Hexagonal PtCu4In from first principles

PtCu4In was modelled from PtCu4Zn (P6/mmm) by replacing Zn by In.

r2SCAN: meta-GGA DFT (our DFT code), gave the structure
PBEsol: plane-wave DFT (our DFT code), relaxed for itself

Computing times, on virtual CPUs of a shared AMD EPYC server
Method | k-points | One run
r2SCAN (our DFT code) | 11×11×8 | 40 s on 1 CPU
PBEsol (our DFT code) | 11×11×8 | 36 s on 1 CPU
r2SCAN+SOC (our DFT code) | 11×11×8 | 58 s on 2 CPUs
MS0 (VASP) | 11×11×8 | not given
HSE06 (our DFT code) | 9×9×7 | 23 s on 8 CPUs
HSEsol+SOC (our DFT code) | 9×9×7 | 1.7 min on 16 CPUs
One run is the wall time to compute the 6-atom cell from scratch, at fixed geometry with those k-points, plus any analysis of its bands, orbitals and charges, which differs between methods.

The plasma energy is the unscreened one, from the bands' slopes on the Fermi surface, which was sampled on a fine grid of its own, and not on the k-mesh. It is not the plasmon's energy, which is shifted by transitions between bands. Among metals that have been measured, Drude fits to optical data mostly come within 10% of such values for simple and noble metals. They are up to about 40% lower for transition metals and their compounds, and lower still for strongly correlated ones. The mean over directions is a root mean square. Spin-orbit coupling can matter with Pt: in tests on metals with 5d elements, it lowered the plasma energy by 5% typically and 17% at most. The product ρλ of resistivity and mean free path follows from the Fermi surface alone, which was sampled on a fine grid of its own, and not on the k-mesh. It assumes one mean free path λ for all electrons, and gives neither ρ nor λ by itself. The smaller it is, the less resistivity a thin film's or wire's surfaces add. As a guide to real films it is rough: among metals that have been measured, fits to resistivity against thickness match it for some, and are larger for most, at times tenfold. The mean over directions is a harmonic one. Spin-orbit coupling can matter with Pt: in tests on W and Pt, it raised ρλ by 10 to 25%.

The crystal is hexagonal (P6/mmm). Its primitive cell in POSCAR format:
PtCu4In
1.0
4.2096 0 0
-2.1048 3.6456 0
0 0 5.3607
Cu In Pt
4 1 1
Direct
0.3333 0.6667 0.2342
0.6667 0.3333 0.7658
0.6667 0.3333 0.2342
0.3333 0.6667 0.7658
0 0 0.5
0 0 0

Method | Formation energy (eV/atom) | Volume per atom (Å³) | Drude plasma energy (mean over directions), in eV | Resistivity times mean free path, ρλ (mean over directions), in 10⁻¹⁶ Ω m²
r2SCAN | −0.121 | 13.71 | 7.24 | 8.58
PBEsol | −0.096 | 13.51 | 7.08 | 8.53

It has no band gap in r2SCAN. It has none in HSE06 or HSEsol+SOC either.

At 0 K, PBEsol finds no imaginary vibration in a supercell of 192 atoms.